Relaxed structures: TaVGa

In TaVGa, a fraction x of the Ga atoms was replaced by Ge. Every composition used one cell of 12 atoms with 4 of these sites, and the atoms and the lattice relaxed.

TaVGa (Imma), relaxed in PBEsol:
{"group": "Imma", "cell": {"a": 4.891, "b": 5.045, "c": 7.211}, "sites": [["Ga", "4a", 0, 0, 0], ["Ta", "4e", 0, 0.25, 0.6249], ["V", "4c", 0.25, 0.25, 0.25]]}

TaVGa (Imma), relaxed in r2SCAN+SOC:
{"group": "Imma", "cell": {"a": 4.937, "b": 5.052, "c": 7.253}, "sites": [["Ga", "4a", 0, 0, 0], ["Ta", "4e", 0, 0.25, 0.6246], ["V", "4c", 0.25, 0.25, 0.25]]}

TaVGa (Imma), relaxed in HSE06:
{"group": "Imma", "cell": {"a": 4.954, "b": 5.033, "c": 7.258}, "sites": [["Ga", "4a", 0, 0, 0], ["Ta", "4e", 0, 0.25, 0.6243], ["V", "4c", 0.25, 0.25, 0.25]]}

Ta4V4Ga3Ge (P2/m), relaxed in PBEsol:
{"group": "P2/m", "cell": {"a": 5.054, "b": 4.92, "c": 7.149, "beta": 90.31}, "sites": [["Ga", "1a", 0, 0, 0], ["Ga", "1f", 0, 0.5, 0.5], ["Ga", "1h", 0.5, 0.5, 0.5], ["Ge", "1d", 0.5, 0, 0], ["Ta", "2m", 0.2486, 0, 0.3759], ["Ta", "2n", 0.2481, 0.5, 0.1251], ["V", "4o", 0.2516, 0.2495, 0.751]]}

Ta4V4Ga3Ge (P2/m), relaxed in r2SCAN+SOC:
{"group": "P2/m", "cell": {"a": 5.059, "b": 4.964, "c": 7.197, "beta": 90.31}, "sites": [["Ga", "1a", 0, 0, 0], ["Ga", "1f", 0, 0.5, 0.5], ["Ga", "1h", 0.5, 0.5, 0.5], ["Ge", "1d", 0.5, 0, 0], ["Ta", "2m", 0.2486, 0, 0.376], ["Ta", "2n", 0.248, 0.5, 0.125], ["V", "4o", 0.2515, 0.2495, 0.751]]}

Ta4V4Ga3Ge (P2/m), relaxed in HSE06:
{"group": "P2/m", "cell": {"a": 5.039, "b": 4.968, "c": 7.209, "beta": 90.34}, "sites": [["Ga", "1a", 0, 0, 0], ["Ga", "1f", 0, 0.5, 0.5], ["Ga", "1h", 0.5, 0.5, 0.5], ["Ge", "1d", 0.5, 0, 0], ["Ta", "2m", 0.2485, 0, 0.3755], ["Ta", "2n", 0.2481, 0.5, 0.1251], ["V", "4o", 0.2517, 0.2499, 0.7511]]}

Ta2V2GaGe (C2/m), relaxed in r2SCAN:
{"group": "C2/m", "cell": {"a": 8.718, "b": 4.974, "c": 5.076, "beta": 124.89}, "sites": [["Ga", "2c", 0, 0, 0.5], ["Ge", "2a", 0, 0, 0], ["Ta", "4i", 0.1256, 0.5, 0.3761], ["V", "4e", 0.25, 0.25, 0]]}

Ta2V2GaGe (C2/m), relaxed in PBEsol:
{"group": "C2/m", "cell": {"a": 8.674, "b": 4.928, "c": 5.072, "beta": 125.07}, "sites": [["Ga", "2c", 0, 0, 0.5], ["Ge", "2a", 0, 0, 0], ["Ta", "4i", 0.1257, 0.5, 0.3763], ["V", "4e", 0.25, 0.25, 0]]}

Ta2V2GaGe (C2/m), relaxed in r2SCAN+SOC:
{"group": "C2/m", "cell": {"a": 8.718, "b": 4.972, "c": 5.074, "beta": 124.88}, "sites": [["Ga", "2c", 0, 0, 0.5], ["Ge", "2a", 0, 0, 0], ["Ta", "4i", 0.1253, 0.5, 0.3757], ["V", "4e", 0.25, 0.25, 0]]}

Ta2V2GaGe (C2/m), relaxed in HSE06:
{"group": "C2/m", "cell": {"a": 8.71, "b": 4.978, "c": 5.051, "beta": 124.73}, "sites": [["Ga", "2c", 0, 0, 0.5], ["Ge", "2a", 0, 0, 0], ["Ta", "4i", 0.1254, 0.5, 0.3755], ["V", "4e", 0.25, 0.25, 0]]}

Ta4V4GaGe3 (P2/m), relaxed in PBEsol:
{"group": "P2/m", "cell": {"a": 5.114, "b": 4.915, "c": 7.047, "beta": 90.41}, "sites": [["Ga", "1h", 0.5, 0.5, 0.5], ["Ge", "1a", 0, 0, 0], ["Ge", "1d", 0.5, 0, 0], ["Ge", "1f", 0, 0.5, 0.5], ["Ta", "2m", 0.2518, 0, 0.3746], ["Ta", "2n", 0.2513, 0.5, 0.1258], ["V", "4o", 0.2481, 0.2496, 0.751]]}

Ta4V4GaGe3 (P2/m), relaxed in r2SCAN+SOC:
{"group": "P2/m", "cell": {"a": 5.114, "b": 4.966, "c": 7.091, "beta": 90.41}, "sites": [["Ga", "1h", 0.5, 0.5, 0.5], ["Ge", "1a", 0, 0, 0], ["Ge", "1d", 0.5, 0, 0], ["Ge", "1f", 0, 0.5, 0.5], ["Ta", "2m", 0.2519, 0, 0.3749], ["Ta", "2n", 0.2514, 0.5, 0.1253], ["V", "4o", 0.2481, 0.2498, 0.751]]}

Ta4V4GaGe3 (P2/m), relaxed in HSE06:
{"group": "P2/m", "cell": {"a": 5.1, "b": 4.975, "c": 7.074, "beta": 90.44}, "sites": [["Ga", "1h", 0.5, 0.5, 0.5], ["Ge", "1a", 0, 0, 0], ["Ge", "1d", 0.5, 0, 0], ["Ge", "1f", 0, 0.5, 0.5], ["Ta", "2m", 0.2517, 0, 0.3757], ["Ta", "2n", 0.2515, 0.5, 0.1237], ["V", "4o", 0.2481, 0.2502, 0.7513]]}

TaVGe (Imma), relaxed in PBEsol:
{"group": "Imma", "cell": {"a": 4.895, "b": 5.156, "c": 7.007}, "sites": [["Ge", "4a", 0, 0, 0], ["Ta", "4e", 0, 0.25, 0.6253], ["V", "4c", 0.25, 0.25, 0.25]]}

TaVGe (Imma), relaxed in r2SCAN+SOC:
{"group": "Imma", "cell": {"a": 4.947, "b": 5.164, "c": 7.038}, "sites": [["Ge", "4a", 0, 0, 0], ["Ta", "4e", 0, 0.25, 0.6246], ["V", "4c", 0.25, 0.25, 0.25]]}

TaVGe (Imma), relaxed in HSE06:
{"group": "Imma", "cell": {"a": 4.954, "b": 5.154, "c": 7.01}, "sites": [["Ge", "4a", 0, 0, 0], ["Ta", "4e", 0, 0.25, 0.6231], ["V", "4c", 0.25, 0.25, 0.25]]}
